Relaxed structures: NbN

In NbN, every Nb atom was replaced by Al, Ga, In or Ta. Each began in the structure of NbN, and the atoms and the lattice relaxed within its symmetry.

GaN (P63mc), held on the lattice of NbN, relaxed in PBE:
{"group": "P6_3mc", "cell": {"a": 3.189, "c": 6.012}, "sites": [["Ga", "2b", "1/3", "2/3", 0.9991], ["N", "2b", "1/3", "2/3", 0.3859]]}
